Relaxed structures: LaRu2Al2B

In LaRu2Al2B, a fraction x of the Al atoms was replaced by In. Every composition used one cell of 12 atoms with 4 of these sites, and the atoms and the lattice relaxed.

LaRu2Al2B (P4/mmm), relaxed in r2SCAN (VASP):
{"group": "P4/mmm", "cell": {"a": 4.214, "c": 5.672}, "sites": [["Al", "2h", 0.5, 0.5, 0.2492], ["B", "1b", 0, 0, 0.5], ["La", "1a", 0, 0, 0], ["Ru", "2e", 0, 0.5, 0.5]]}

LaRu2Al2B (P4/mmm), relaxed in OFR2 (VASP):
{"group": "P4/mmm", "cell": {"a": 4.202, "c": 5.63}, "sites": [["Al", "2h", 0.5, 0.5, 0.2468], ["B", "1b", 0, 0, 0.5], ["La", "1a", 0, 0, 0], ["Ru", "2e", 0, 0.5, 0.5]]}

La2Ru4Al3InB2 (I4mm), relaxed in PBEsol (VASP):
{"group": "I4mm", "cell": {"a": 5.951, "c": 11.427}, "sites": [["Al", "2a", 0, 0, 0.3797], ["Al", "2a", 0, 0, 0.6271], ["Al", "2a", 0, 0, 0.8733], ["B", "4b", 0, 0.5, 0.2469], ["In", "2a", 0, 0, 0.1106], ["La", "4b", 0, 0.5, 0.4958], ["Ru", "8c", 0.2489, 0.2489, 0.756]]}

La2Ru4Al3InB2 (I4mm), relaxed in OFR2 (VASP):
{"group": "I4mm", "cell": {"a": 5.973, "c": 11.451}, "sites": [["Al", "2a", 0, 0, 0.3794], ["Al", "2a", 0, 0, 0.6282], ["Al", "2a", 0, 0, 0.8729], ["B", "4b", 0, 0.5, 0.2464], ["In", "2a", 0, 0, 0.1111], ["La", "4b", 0, 0.5, 0.4949], ["Ru", "8c", 0.2489, 0.2489, 0.7564]]}

LaRu2AlInB (P4mm), relaxed in r2SCAN (VASP):
{"group": "P4mm", "cell": {"a": 4.253, "c": 5.885}, "sites": [["Al", "1a", 0, 0, 0.7484], ["B", "1b", 0.5, 0.5, 0.4912], ["In", "1a", 0, 0, 0.2315], ["La", "1b", 0.5, 0.5, 0.9779], ["Ru", "2c", 0, 0.5, 0.5255]]}

LaRu2AlInB (P4mm), relaxed in PBEsol (VASP):
{"group": "P4mm", "cell": {"a": 4.222, "c": 5.824}, "sites": [["Al", "1b", 0.5, 0.5, 0.752], ["B", "1a", 0, 0, 0.4903], ["In", "1b", 0.5, 0.5, 0.2295], ["La", "1a", 0, 0, 0.9799], ["Ru", "2c", 0, 0.5, 0.5241]]}

LaRu2AlInB (P4mm), relaxed in OFR2 (VASP):
{"group": "P4mm", "cell": {"a": 4.237, "c": 5.84}, "sites": [["Al", "1b", 0.5, 0.5, 0.7516], ["B", "1a", 0, 0, 0.4891], ["In", "1b", 0.5, 0.5, 0.231], ["La", "1a", 0, 0, 0.9776], ["Ru", "2c", 0, 0.5, 0.5253]]}

La2Ru4AlIn3B2 (I4mm), relaxed in PBEsol (VASP):
{"group": "I4mm", "cell": {"a": 6.012, "c": 11.822}, "sites": [["Al", "2a", 0, 0, 0.3726], ["B", "4b", 0, 0.5, 0.2474], ["In", "2a", 0, 0, 0.1187], ["In", "2a", 0, 0, 0.6129], ["In", "2a", 0, 0, 0.8877], ["La", "4b", 0, 0.5, 0.4934], ["Ru", "8c", 0.2482, 0.2482, 0.2566]]}

La2Ru4AlIn3B2 (I4mm), relaxed in OFR2 (VASP):
{"group": "I4mm", "cell": {"a": 6.035, "c": 11.841}, "sites": [["Al", "2a", 0, 0, 0.3721], ["B", "4b", 0, 0.5, 0.247], ["In", "2a", 0, 0, 0.1192], ["In", "2a", 0, 0, 0.6134], ["In", "2a", 0, 0, 0.8877], ["La", "4b", 0, 0.5, 0.4928], ["Ru", "8c", 0.2482, 0.2482, 0.257]]}

LaRu2In2B (P4/mmm), relaxed in PBEsol (VASP):
{"group": "P4/mmm", "cell": {"a": 4.273, "c": 6.001}, "sites": [["B", "1b", 0, 0, 0.5], ["In", "2h", 0.5, 0.5, 0.232], ["La", "1a", 0, 0, 0], ["Ru", "2e", 0, 0.5, 0.5]]}
